Computed properties of ZrTi3H8 (I4/mmm)

ZrTi3H8 was modelled from ZrH2 (I4/mmm) by replacing 75% of the Zr by Ti in an ordered pattern.

How was it computed?
The geometry is from PBEsol (VASP, 520 eV cutoff) under symmetry constraints. Values from the machine-learned potential PET-OMAD-S follow a separate relaxation.

Computing times, on virtual CPUs of a shared server
Method | k-points | One run
PBEsol (VASP) | 8×8×8 | 1.7 min on 1 CPU
PET-OMAD-S | n/a | under 1 s on 1 CPU
One run is the wall time to compute the 12-atom cell from scratch, at fixed geometry with those k-points, plus any analysis of its bands, orbitals and charges, which differs between methods.

The thermal expansion is from quasi-harmonic theory to first order, for the perfect crystal. Against 85 measured crystals, PBEsol's mean coefficient was typically 8% off in insulators and 12% in metals, mostly too low, and one time in ten a quarter off or more. The phonons were computed in supercells, with k-meshes of their own and a smearing of 0.3 eV. The learned potential's expansion is only a rough guide: typically 10% off PBEsol's, and at times a third or more. A metal's electrons add a small part, which the learned potential leaves out. The heat capacity is that of harmonic phonons and any free electrons at the static lattice, with the work of expansion. Against 97 measured crystals, PBEsol's heat capacity was typically 1.5% off, and one time in ten 5% or more.

What does the calculation predict?
Property | Method and value
Formation energy (eV/atom) | PBEsol gives −0.599, PET-OMAD-S gives −0.603
Volume per atom (Å³) | PBEsol gives 7.47, PET-OMAD-S gives 7.49
Mean linear thermal expansion coefficient at 300 K (10⁻⁶/K) | PBEsol gives 5.61, PET-OMAD-S gives 6.73
Heat capacity at constant pressure at 300 K (J/(K·mol of atoms)) | PBEsol gives 9.5, PET-OMAD-S gives 9.5

It has no band gap in PBEsol, and the states at the Fermi level are mainly Ti d.

What is known of its stability?
At 0 K, PBEsol finds no imaginary vibration at the zone centre. Its PBEsol energy of mixing from ZrH2 and TiH2 in the I4/mmm structure is +17 meV/atom.

Where are the atoms?
{"space_group": "I4/mmm (No. 139)", "abc_angstrom": [4.611, 4.611, 8.433], "angles": [90, 90, 90], "sites": [["H", "16m", 0.2607, 0.2607, 0.1302], ["Ti", "4d", 0, 0.5, 0.25], ["Ti", "2b", 0, 0, 0.5], ["Zr", "2a", 0, 0, 0]]}